Relaxed structures: In5Al3As6Sb2

One point defect at a time was put into In5Al3As6Sb2: Sb-on-In antisite (site 5 of 5); Sb interstitial. The perfect cell has 32 atoms. Its lattice was held, and the atoms relaxed.

In5Al3As6Sb2 (P1), relaxed in r2SCAN:
32
Lattice="0 -8.59 0 9.354 -2.1475 -0.0099 0.4805 2.1475 11.1106" pbc="T T T"
In 1.424 -6.442 0.297
In 1.424 -2.147 0.297
As 5.83 -8.59 1.431
As 5.83 -4.295 1.431
In 7.343 -6.442 1.695
In 7.343 -2.147 1.695
Sb 2.572 -6.442 2.888
Sb 2.572 -2.147 2.888
Al 4.112 -8.59 3.203
Al 4.112 -4.295 3.203
Sb 8.41 -6.444 4.293
Sb 8.41 -2.149 4.293
Al 0.569 -6.443 4.639
Al 0.569 -2.148 4.639
As 5.056 -8.591 5.511
As 5.056 -4.296 5.511
Al 6.326 -6.443 5.954
Al 6.326 -2.148 5.954
As 1.476 -6.443 6.899
As 1.476 -2.148 6.899
In 2.985 -4.295 7.194
In 2.985 0 7.194
As 7.26 -6.442 8.236
As 7.26 -2.147 8.236
In 8.78 -8.59 8.569
In 8.78 -4.295 8.569
As 3.885 -4.295 9.67
As 3.885 0 9.67
In 5.347 -6.442 10.079
In 5.347 -2.147 10.079
As 9.762 -4.294 11.023
As 9.762 0.001 11.023

In5Al3As6Sb2 (P1), relaxed in PBEsol:
32
Lattice="0 -8.5684 0 9.3192 -2.1421 -0.0106 0.4779 2.1421 11.0722" pbc="T T T"
In 1.419 -6.425 0.293
In 1.419 -2.141 0.293
As 5.813 -8.568 1.423
As 5.813 -4.283 1.423
In 7.316 -6.425 1.688
In 7.316 -2.141 1.688
Sb 2.561 -6.426 2.872
Sb 2.561 -2.142 2.872
Al 4.094 -8.568 3.191
Al 4.094 -4.284 3.191
Sb 8.374 -6.428 4.277
Sb 8.374 -2.144 4.277
Al 0.564 -6.428 4.62
Al 0.564 -2.143 4.62
As 5.035 -8.57 5.495
As 5.035 -4.285 5.495
Al 6.298 -6.427 5.936
Al 6.298 -2.143 5.936
As 1.471 -6.427 6.879
As 1.471 -2.143 6.879
In 2.972 -4.285 7.167
In 2.972 -0.001 7.167
As 7.236 -6.426 8.214
As 7.236 -2.142 8.214
In 8.747 -8.568 8.54
In 8.747 -4.284 8.54
As 3.871 -4.285 9.634
As 3.871 0 9.634
In 5.327 -6.426 10.044
In 5.327 -2.142 10.044
As 9.727 -4.283 10.985
As 9.727 0.001 10.985

A neutral Sb-on-In antisite (site 5 of 5) in In5Al3As6Sb2 (P1), 32-atom cell, relaxed in r2SCAN:
32
Lattice="0 -8.59 0 9.354 -2.1475 -0.0099 0.4805 2.1475 11.1106" pbc="T T T"
In 1.348 -6.436 0.336
In 1.38 -2.153 0.324
As 5.816 -8.593 1.437
As 5.817 -4.301 1.631
In 7.327 -6.45 1.737
In 7.333 -2.149 1.677
Sb 2.56 -6.439 2.889
Sb 2.566 -2.152 2.895
Al 4.093 -8.586 3.197
Al 4.077 -4.299 3.308
Sb 8.443 -2.142 4.232
Sb 8.427 -6.455 4.314
Al 0.582 -6.449 4.647
Al 0.567 -2.147 4.637
As 5.061 -8.588 5.491
As 5.075 -4.294 5.562
Al 6.357 -2.141 5.848
Al 6.33 -6.447 5.953
As 1.525 -6.428 6.886
As 1.497 -2.158 6.889
In 3.011 -4.283 7.205
In 2.989 -0.007 7.169
As 7.381 -2.137 8.041
As 7.256 -6.448 8.235
In 8.816 -8.58 8.517
In 8.79 -4.301 8.53
As 3.814 -4.319 9.71
As 3.827 0.028 9.673
In 5.351 -6.437 10.087
Sb 5.419 -2.148 10.092
As 9.708 -4.284 11.017
As 9.727 -0.01 10.994

A neutral Sb-on-In antisite (site 5 of 5) in In5Al3As6Sb2 (P1), 32-atom cell, relaxed in PBEsol:
32
Lattice="0 -8.5684 0 9.3192 -2.1421 -0.0106 0.4779 2.1421 11.0722" pbc="T T T"
In 1.353 -6.424 0.331
In 1.381 -2.151 0.323
As 5.801 -8.57 1.434
As 5.807 -4.287 1.59
In 7.308 -6.437 1.719
In 7.314 -2.138 1.676
Sb 2.551 -6.424 2.873
Sb 2.556 -2.143 2.881
Al 4.078 -8.564 3.188
Al 4.059 -4.287 3.278
Sb 8.4 -2.137 4.236
Sb 8.389 -6.434 4.292
Al 0.575 -6.43 4.626
Al 0.563 -2.142 4.622
As 5.035 -8.565 5.479
As 5.054 -4.286 5.533
Al 6.312 -2.135 5.841
Al 6.301 -6.433 5.93
As 1.512 -6.412 6.868
As 1.489 -2.151 6.873
In 2.972 -0.005 7.144
In 2.996 -4.274 7.171
As 7.343 -2.136 8.046
As 7.231 -6.435 8.208
In 8.781 -8.554 8.5
In 8.757 -4.3 8.509
As 3.813 0.045 9.637
As 3.806 -4.319 9.667
Sb 5.384 -2.138 10.047
In 5.342 -6.421 10.054
As 9.685 -4.278 10.978
As 9.702 -0.012 10.962

A neutral Sb interstitial in In5Al3As6Sb2 (P1), 32-atom cell, relaxed in r2SCAN (doubtful: the cell, or its vacuum, may be too small for this result):
33
Lattice="0 -8.59 0 9.354 -2.1475 -0.0099 0.4805 2.1475 11.1106" pbc="T T T"
In 1.339 -6.392 0.182
In 1.423 -2.075 0.189
As 5.939 -8.489 1.397
As 5.95 -4.267 1.392
In 7.489 -6.385 1.659
In 7.393 -2.077 1.712
Sb 2.096 -3.506 2.727
Sb 2.08 -0.64 2.721
Sb 2.443 -6.368 2.851
Al 4.433 -8.403 3.279
Al 4.444 -4.349 3.273
Sb 8.28 -6.357 4.352
Sb 8.274 -2.105 4.367
Al 0.564 -2.084 4.559
Al 0.424 -6.377 4.667
As 5.009 -8.503 5.639
As 5.044 -4.251 5.626
Al 6.26 -6.392 6.033
Al 6.235 -2.066 6.015
As 1.426 -2.085 6.831
As 1.388 -6.374 6.897
In 2.891 -4.234 7.18
In 2.87 0.071 7.204
As 7.195 -6.372 8.263
As 7.194 -2.089 8.253
In 8.671 -8.515 8.535
In 8.702 -4.24 8.468
As 3.851 -4.236 9.646
As 3.906 0.065 9.644
In 5.305 -6.36 10.109
In 5.305 -2.104 10.109
As 9.689 -8.543 10.933
As 9.75 -4.219 10.863

A neutral Sb interstitial in In5Al3As6Sb2 (P1), 32-atom cell, relaxed in PBEsol (doubtful: the cell, or its vacuum, may be too small for this result):
33
Lattice="0 -8.5684 0 9.3192 -2.1421 -0.0106 0.4779 2.1421 11.0722" pbc="T T T"
In 1.355 -6.411 0.123
In 1.449 -2.179 0.283
As 5.95 -4.242 1.341
As 5.89 -8.508 1.402
In 7.416 -6.393 1.684
In 7.408 -2.073 1.651
Sb 2.572 -6.315 2.704
Sb 1.932 -0.586 2.74
Sb 2.051 -3.478 2.907
Al 4.474 -4.268 3.244
Al 4.358 -8.454 3.279
Sb 8.256 -6.344 4.343
Sb 8.206 -2.009 4.326
Al 0.523 -6.336 4.528
Al 0.463 -2.005 4.629
As 4.944 -8.49 5.644
As 5.067 -4.244 5.6
Al 6.232 -6.404 6.02
Al 6.195 -2.043 6.003
As 1.378 -6.339 6.81
As 1.409 -2.069 6.858
In 2.888 -4.219 7.089
In 2.825 0.095 7.216
As 7.2 -2.078 8.218
As 7.16 -6.37 8.256
In 8.668 -8.484 8.491
In 8.661 -4.243 8.479
As 3.849 -4.222 9.547
As 3.875 0.057 9.639
In 5.296 -2.099 10.034
In 5.265 -6.346 10.083
As 9.696 -4.258 10.876
As 9.728 -0.024 10.872
